ZrNbMoRu (F-43m)

This crystal was modelled from ZrNbMoIr (F-43m) by replacing Ir by Ru.

Our DFT code relaxed the cell in r2SCAN, with our DFT code's soft PAW datasets, plane waves to 500 eV, Gaussian smearing of 0.1 eV. A copy was also relaxed with the hybrid HSE06 (our DFT code).

Computing times, on virtual CPUs of a shared AMD EPYC server
Method | k-points | One run
r2SCAN (our DFT code) | 10×10×10 | 28 s on 1 CPU
TM (VASP) | 10×10×10 | not given
SCAN (VASP) | 10×10×10 | not given
HSE06 (our DFT code) | 8×8×8 | 33 s on 4 CPUs
One run is the wall time to compute the 4-atom cell from scratch, at fixed geometry with those k-points, plus any analysis of its bands, orbitals and charges, which differs between methods.

The plasma energy is the unscreened one, from the bands' slopes on the Fermi surface, which was sampled on a fine grid of its own, and not on the k-mesh. It is not the plasmon's energy, which is shifted by transitions between bands. Among metals that have been measured, Drude fits to optical data mostly come within 10% of such values for simple and noble metals. They are up to about 40% lower for transition metals and their compounds, and lower still for strongly correlated ones. The resistivity is only the part that phonons cause in a perfect, ordered crystal, by the Boltzmann equation with harmonic phonons and no thermal expansion. In tests, half of 74 compounds measured 1.1 to 2 times r2SCAN's value, or 1.2 to 2.1 times PBEsol's, in part from their defects. A quarter measured more, carbides often several times as much, and a few about a third less than was computed. HSE06 tends to make a metal's bands too wide and its moments too large, so a GGA is often nearer to measurement.

Formation energy (eV/atom): r2SCAN gives −0.306, HSE06 gives −0.372
Volume per atom (Å³): r2SCAN gives 16.90, HSE06 gives 16.65
Resistivity from phonons at 300 K (mean over directions), in μΩ cm: r2SCAN gives 18.8
Drude plasma energy (mean over directions), in eV: r2SCAN gives 5.79

It has no band gap in r2SCAN, and the states at the Fermi level are mainly Mo d and Ru d. It has none in HSE06 either.

At 0 K, r2SCAN finds no imaginary vibration in a supercell of 256 atoms.

{"space_group": "F-43m (No. 216)", "abc_angstrom": [6.467, 6.467, 6.467], "angles": [90, 90, 90], "sites": [["Zr", "4a", 0, 0, 0], ["Nb", "4b", 0, 0, 0.5], ["Mo", "4c", 0.25, 0.25, 0.25], ["Ru", "4d", 0.25, 0.25, 0.75]]}